Monoclinic Lu2AlInO6 from first principles

This crystal was derived from ScAlO3 (Pnma) by replacing 50% of the Al by In in an ordered pattern, then replacing Sc by Lu.

The geometry is from r2SCAN (our DFT code, 500 eV cutoff) under symmetry constraints. Single-point runs followed with the hybrid HSE06 (our DFT code) and the hybrid r2SCAN0+SOC (our DFT code). Values from PBEsol (our DFT code) follow a separate relaxation.

Computing times, on virtual CPUs of a shared Intel Xeon server
Method | k-points | One run
r2SCAN (our DFT code) | 4×3×5 | 2.1 min on 2 CPUs
PBEsol (our DFT code) | 4×3×5 | 2.3 min on 1 CPU
MGGAC (VASP) | 4×3×5 | not given
r2SCAN+rVV10 (our DFT code) | 4×3×5 | 1.8 min on 2 CPUs
HSE06 (our DFT code) | 2×2×3 | 4.6 min on 1 CPU
r2SCAN0+SOC (our DFT code) | 2×2×3 | 19 min on 4 CPUs
One run is the wall time to compute the 20-atom cell from scratch, at fixed geometry with those k-points, plus any analysis of its bands, orbitals and charges, which differs between methods.

r2SCAN0 is a global hybrid on r2SCAN. r2SCAN0 typically makes a semiconductor's gap 0.7 eV too wide.

Property | Method and value
Band gap (eV) | r2SCAN gives 4.61, HSE06 gives 5.63, PBEsol gives 3.82, r2SCAN0+SOC gives 6.85
Formation energy (eV/atom) | r2SCAN gives −3.178, PBEsol gives −2.946
Volume per atom (Å³) | r2SCAN gives 11.21, PBEsol gives 11.17
Mean static permittivity | r2SCAN gives 18.8, PBEsol gives 20.1
Bulk modulus (GPa) | PBEsol gives 186
Harmonic-mean electron mass (m_e) | r2SCAN gives 0.390, PBEsol gives 0.369
Mean electronic permittivity | r2SCAN gives 4.04, PBEsol gives 4.42
Shear modulus (GPa) | PBEsol gives 81
Debye temperature from elasticity (K) | PBEsol gives 452
Highest TO phonon at Γ (cm⁻¹) | r2SCAN gives 671, PBEsol gives 652

In r2SCAN the gap is indirect; the valence edge is mainly O p.

At 0 K, r2SCAN finds no imaginary vibration at the zone centre.

The crystal is monoclinic, P21/c (No. 14), with a = 5.242 Å, b = 5.565 Å, c = 9.288 Å, β = 124.2°. Its sites are O 4e (0.138, 0.055, 0.266), 4e (0.267, 0.679, 0.061), 4e (0.398, 0.208, 0.071); In 2a (0, 0, 0); Al 2d (1/2, 0, 1/2); Lu 4e (0.270, 0.433, 0.248). Lu has 8 O at 2.17 to 2.79 Å; Al has 6 O at 1.89 to 1.94 Å; In has 6 O at 2.14 to 2.18 Å.